Computed properties of YTiTa2O8 (P2)

YTiTa2O8 was modelled from YTaO4 (P2/c) by making a 1 + 1 superlattice of Y and La (010) planes, then replacing La by Ti.

The geometry is from r2SCAN (VASP, 520 eV cutoff) under symmetry constraints. Single-point runs followed with the hybrid HSE06 (VASP). Values from PBEsol (VASP) follow a separate relaxation.

Computing times, on virtual CPUs of a shared AMD EPYC server
Method | k-points | One run
r2SCAN (VASP) | 6×6×6 | 3.6 min on 16 CPUs
PBEsol (VASP) | 6×6×6 | 3.8 min on 8 CPUs
r2SCAN+rVV10 (VASP) | 6×6×6 | 7.2 min on 12 CPUs
SCAN+rVV10 (VASP) | 6×6×6 | 6.5 min on 8 CPUs
HSE06 (VASP) | 3×3×3 | 18 min on 16 CPUs
HSEsol (VASP) | 3×3×3 | 18 min on 16 CPUs
One run is the wall time to compute the 12-atom cell from scratch, at fixed geometry with those k-points, plus any analysis of its bands, orbitals and charges, which differs between methods.

Optical values are for the mean permittivity over polarisations, from direct transitions, broadened by 0.1 eV or more, and lack excitons, local fields and phonons. They have a k-mesh of their own (8×8×8), which can leave them a few per cent off. The onset of absorption is not the band gap. In tests on known crystals, it was typically 23% too low in PBEsol and 8% too low in r2SCAN. Where d or f shells are partly filled, semilocal DFT can put their empty levels several eV too low, or make an insulator a metal, and the spectrum is then far off. The spins were started parallel, and another order may lie lower.

Property | Method and value
Band gap (eV) | r2SCAN gives 0.46, HSE06 gives 2.40, PBEsol gives 0.00
Formation energy (eV/atom) | r2SCAN gives −3.349, PBEsol gives −3.113
Spin moment per atom (μB) | r2SCAN gives 0.08, HSE06 gives 0.08, PBEsol gives 0.08
Volume per atom (Å³) | r2SCAN gives 12.11, PBEsol gives 11.92
Onset of strong absorption (10 per μm), in eV | r2SCAN gives 4.45

In r2SCAN the valence edge is mainly Ti d; the conduction edge is mainly Ti d. The Bethe-Salpeter method HSE06+BSE in the program VASP has no result, as its attraction between an electron and a hole came out nearly as large as the gap, or larger.

At 0 K, the machine-learned potential SevenNet-0 finds no imaginary vibration in a supercell of 48 atoms.

The crystal is monoclinic, P2 (No. 3), with a = 4.910 Å, b = 5.700 Å, c = 5.196 Å, β = 91.8°. Its sites are O 2e (0.234, 0.127, 0.338), 2e (0.761, 0.892, 0.134), 2e (0.730, 0.387, 0.187), 2e (0.306, 0.601, 0.311); Ti 1a (0, 0.175, 0); Y 1b (0, 0.814, 1/2); Ta 1c (1/2, 0.675, 0), 1d (1/2, 0.321, 1/2).